Relaxed structures from a DFT study of InGaZnO4 (R3m) with Y on 25% of the Ga sites (3.1×10²¹ cm⁻³); crystal with Ga and Zn in separate layers, periodic array of neutral dopants, at the undoped r2SCAN lattice

They can include metastable forms, forms that only their symmetry keeps from distorting, and reference structures, such as a clean host or a free molecule. Many lattices were held, and may come from another functional.

A doped cell (Ga3In4YZn4O16), relaxed in r2SCAN on the undoped crystal's lattice:
{"group": "R3m", "cell": {"a": 6.621, "c": 25.765}, "sites": [["Ga", "9b", 0.0007, 0.5003, 0.068], ["In", "3a", 0, 0, 0.2822], ["In", "9b", 0.0016, 0.5008, 0.2837], ["O", "3a", 0, 0, 0.1564], ["O", "3a", 0, 0, 0.4029], ["O", "3a", 0, 0, 0.5768], ["O", "3a", 0, 0, 0.9878], ["O", "9b", 0.0022, 0.5011, 0.5772], ["O", "9b", 0.0033, 0.5017, 0.1456], ["O", "9b", 0.0041, 0.5021, 0.9921], ["O", "9b", 0.0288, 0.5144, 0.4029], ["Y", "3a", 0, 0, 0.0717], ["Zn", "3a", 0, 0, 0.5008], ["Zn", "9b", 0.0086, 0.5043, 0.5022]]}
